Monoclinic Pb2ZrTiSe6 from first principles

This crystal was derived from Pb2ZrSnO6 (Cm; itself made from PbZrO3 by substitution) by replacing O by Se, then replacing Sn by Ti.

Method
The geometry is from PBEsol (GPAW, 550 eV cutoff) under symmetry constraints. Single-point runs followed with G0W0@PBE (VASP) and the hybrid r2SCANh (VASP).

Computing times, on virtual CPUs of a shared server
Method | k-points | One run
PBEsol (GPAW) | 3×3×4 | 2.3 min on 2 CPUs
r2SCANh (VASP) | 2×2×2 | not given
G0W0@PBE (VASP) | 2×2×2 | not given
One run is the wall time to compute the 10-atom cell from scratch, at fixed geometry with those k-points, plus any analysis of its bands, orbitals and charges, which differs between methods.

The cell's proportions changed by 44% as it relaxed. The G0W0@PBE gap is rough, as its k-mesh is coarse. Spin-orbit coupling is left out of the properties listed below, though the crystal holds Pb.

Structure
The crystal is monoclinic (Cm). Its primitive cell in extended XYZ format, in Å:
10
Lattice="5.2755 -5.045 0.2598 5.2755 5.045 0.2598 -0.3221 0 5.1267" pbc="T T T"
Se 2.18 0 2.995
Se 10.171 0 0.731
Se 4.654 2.595 2.766
Se 7.555 0 3.249
Se 4.775 0 0.485
Se 4.654 -2.595 2.766
Zr 5.053 0 3.146
Ti -0.095 0 2.925
Pb 2.862 2.775 4.975
Pb 2.862 -2.775 4.975

Stability
At 0 K, PBEsol in the program VASP finds it unstable, with imaginary vibration at the zone centre (down to 39i cm⁻¹).

Properties
Property | Method and value
Band gap (eV) | PBEsol gives 0.15, G0W0@PBE gives 1.04, r2SCANh gives 0.97
Formation energy (eV/atom) | PBEsol gives −0.752
Volume per atom (Å³) | PBEsol gives 27.37

PBE in the program VASP has no result, as its relaxation didn't settle in 14 steps. Local-orbital PBE in the program CP2K has no result, as its relaxation didn't settle in 14 steps.